LaV2O6 (C2/m)

This crystal was built from ScV2O6 (Cm) by replacing Sc by La.

r2SCAN: meta-GGA DFT (VASP), gave the structure
PBEsol: plane-wave DFT (GPAW), relaxed for itself
SevenNet-0: machine-learned potential, relaxed for itself

Computing times, on virtual CPUs of a shared AMD EPYC server
Method | k-points | One run
r2SCAN (VASP) | 10×10×5 | not given
PBEsol (GPAW) | 10×10×5 | 14 min on 8 CPUs
SevenNet-0 | n/a | under 1 s on 1 CPU
One run is the wall time to compute the 9-atom cell from scratch, at fixed geometry with those k-points, plus any analysis of its bands, orbitals and charges, which differs between methods.

A machine-learned potential finds that this structure, once disturbed, distorts and gains at least 14 meV per atom. r2SCAN often misses the gap of magnetic compounds like this one. The spins were started parallel, and another order may lie lower.

data_LaV2O6
_symmetry_space_group_name_H-M 'C2/m'
_symmetry_Int_Tables_number 12
_cell_length_a 10.689
_cell_length_b 3.814
_cell_length_c 6.929
_cell_angle_alpha 90
_cell_angle_beta 105.41
_cell_angle_gamma 90
loop_
_atom_site_label
_atom_site_fract_x
_atom_site_fract_y
_atom_site_fract_z
O1 0.5959 0 0.2172
O2 0.2645 0 0.1161
O3 0.1324 0 0.6197
La1 0 0.5 0.5
V1 0.7364 0 0.1618

La has 6 O at 2.39 to 2.44 Å; V has 5 O at 1.65 to 1.97 Å.

Property | r2SCAN | PBEsol | SevenNet-0
Formation energy (eV/atom) | −2.997 | −2.714 | n/a
Spin moment per atom (μB) | 0.11 | 0.11 | n/a
Volume per atom (Å³) | 15.13 | 15.01 | 16.75
Bulk modulus (GPa) | n/a | n/a | 86

It has no band gap in r2SCAN. PBEsol+DMFT in the program w2dynamics has no result, as its self-consistent loop didn't settle.

At 0 K, SevenNet-0 finds it unstable, with imaginary vibration at the zone centre (down to 31i cm⁻¹).